Relaxed structures: Na6CoSe4

One point defect at a time was put into Na6CoSe4: Na vacancy (16-fold site); Se vacancy (7-fold site). The perfect cell has 44 atoms. Its lattice was held, and the atoms relaxed.

Na6CoSe4 (P63mc), spin-polarized, relaxed in r2SCAN:
{"group": "P6_3mc", "cell": {"a": 9.257, "c": 7.122}, "sites": [["Co", "2b", "1/3", "2/3", 0.29], ["Na", "6c", 0.0578, 0.5289, 0.6734], ["Na", "6c", 0.1482, 0.2964, 0.9995], ["Se", "2b", "1/3", "2/3", 0.947], ["Se", "6c", 0.1884, 0.3768, 0.398]]}

Na6CoSe4 (P63mc), spin-polarized, relaxed in PBEsol:
{"group": "P6_3mc", "cell": {"a": 9.208, "c": 7.077}, "sites": [["Co", "2b", "1/3", "2/3", 0.7101], ["Na", "6c", 0.0562, 0.5281, 0.3253], ["Na", "6c", 0.1478, 0.2956, 0.0025], ["Se", "2b", "1/3", "2/3", 0.0486], ["Se", "6c", 0.1902, 0.3805, 0.6027]]}

Na6CoSe4 (P63mc), spin-polarized, relaxed in r2SCAN+rVV10:
{"group": "P6_3mc", "cell": {"a": 9.216, "c": 7.078}, "sites": [["Co", "2b", "1/3", "2/3", 0.2903], ["Na", "6c", 0.0565, 0.5283, 0.6737], ["Na", "6c", 0.1479, 0.2957, 0.9988], ["Se", "2b", "1/3", "2/3", 0.9463], ["Se", "6c", 0.1882, 0.3764, 0.3986]]}

A neutral Na vacancy (16-fold site) in Na6CoSe4 (P63mc), 44-atom cell, spin-polarized, relaxed in r2SCAN:
43
Lattice="9.2566 0 0 -4.6283 8.0165 0 0 0 14.2447" pbc="T T T"
Na 0.113 2.454 0.204
Na 2.56 6.691 0.204
Se -0.039 5.367 0.322
Se 2.74 1.426 0.633
Se 4.764 4.93 0.633
Se 6.701 1.475 0.763
Co 4.657 2.655 1.478
Na -1.902 4.289 2.327
Na -0.037 7.519 2.327
Na 2.04 1.406 3.413
Na 4.431 5.547 3.413
Na 7.183 1.197 3.606
Se 4.651 2.659 3.913
Se -0.085 3.084 4.346
Se 1.914 6.548 4.346
Se -2.096 6.555 4.301
Co -0.081 5.391 5.041
Na 2.659 3.809 5.796
Na 4.583 0.49 5.876
Na 6.495 3.803 5.876
Na -0.026 2.389 7.129
Na 2.547 6.845 7.129
Na -2.624 6.859 7.165
Se -0.053 5.375 7.483
Se 6.621 1.522 7.869
Se 2.596 1.552 7.865
Se 4.582 4.992 7.865
Co 4.614 2.68 8.638
Na -1.918 4.203 9.444
Na 1.891 4.253 9.434
Na 0.029 7.576 9.444
Na 2.105 1.199 10.735
Na 7.261 1.152 10.696
Na 4.643 5.594 10.735
Se 4.68 2.643 11.069
Se -1.973 6.483 11.314
Se 0.031 3.016 11.448
Se 2.032 6.482 11.448
Co 0.003 5.342 12.173
Na 4.751 0.403 13.017
Na 6.654 3.701 13.017
Na 2.753 3.755 13.059
Na -2.553 6.818 14.128

A neutral Na vacancy (16-fold site) in Na6CoSe4 (P63mc), 44-atom cell, spin-polarized, relaxed in PBEsol:
43
Lattice="9.2084 0 0 -4.6042 7.9747 0 0 0 14.1536" pbc="T T T"
Na 0.119 2.443 0.24
Na 2.548 6.65 0.24
Se -0.039 5.339 0.295
Se 2.756 1.437 0.624
Se 4.738 4.869 0.624
Se 6.65 1.477 0.764
Co 4.646 2.634 1.464
Na -1.906 4.267 2.315
Na -0.044 7.492 2.315
Na 2.025 1.4 3.392
Na 4.404 5.521 3.392
Na 7.158 1.184 3.608
Se 4.635 2.641 3.853
Se -0.084 3.092 4.317
Se -2.078 6.516 4.272
Se 1.884 6.501 4.317
Co -0.085 5.365 5.011
Na 2.632 3.797 5.743
Na 4.554 0.47 5.824
Na 6.474 3.795 5.824
Na -0.026 2.373 7.089
Na -2.611 6.824 7.125
Na 2.536 6.81 7.089
Se -0.052 5.347 7.412
Se 6.558 1.53 7.824
Se 2.61 1.561 7.819
Se 4.558 4.934 7.819
Co 4.59 2.667 8.586
Na -1.915 4.176 9.374
Na 1.885 4.228 9.368
Na 0.03 7.545 9.374
Na 7.232 1.141 10.643
Na 2.09 1.191 10.682
Na 4.618 5.569 10.682
Se 4.657 2.628 10.968
Se -1.94 6.437 11.244
Se 0.032 3.025 11.386
Se 2.001 6.435 11.386
Co 0.001 5.316 12.094
Na 4.728 0.383 12.925
Na 6.637 3.688 12.925
Na 2.718 3.747 12.961
Na -2.546 6.786 14.054

A neutral Na vacancy (16-fold site) in Na6CoSe4 (P63mc), 44-atom cell, spin-polarized, relaxed in r2SCAN+rVV10:
43
Lattice="9.2155 0 0 -4.6078 7.9809 0 0 0 14.1569" pbc="T T T"
Na 0.112 2.439 0.22
Na 2.551 6.664 0.22
Se -0.036 5.342 0.331
Se 2.725 1.418 0.622
Se 4.742 4.912 0.622
Se 6.673 1.468 0.754
Co 4.635 2.645 1.466
Na -1.907 4.266 2.309
Na -0.04 7.499 2.309
Na 2.03 1.391 3.396
Na 4.418 5.528 3.396
Na 7.158 1.188 3.59
Se 4.633 2.646 3.895
Se -0.08 3.07 4.305
Se -2.095 6.53 4.272
Se 1.909 6.515 4.305
Co -0.082 5.368 5.003
Na 4.56 0.479 5.84
Na 2.642 3.795 5.755
Na 6.473 3.793 5.84
Na -0.025 2.374 7.083
Na -2.618 6.832 7.131
Na 2.54 6.816 7.083
Se -0.053 5.351 7.438
Se 2.581 1.545 7.814
Se 6.595 1.513 7.815
Se 4.561 4.973 7.814
Co 4.594 2.668 8.583
Na -1.916 4.177 9.385
Na 1.889 4.23 9.374
Na 0.032 7.552 9.385
Na 7.238 1.142 10.634
Na 2.093 1.191 10.678
Na 4.623 5.573 10.678
Se 4.66 2.63 11.006
Se -1.964 6.455 11.238
Se 0.032 2.999 11.378
Se 2.026 6.454 11.378
Co 0.004 5.318 12.1
Na 4.732 0.392 12.934
Na 6.634 3.687 12.934
Na 2.727 3.746 12.979
Na -2.546 6.79 14.042
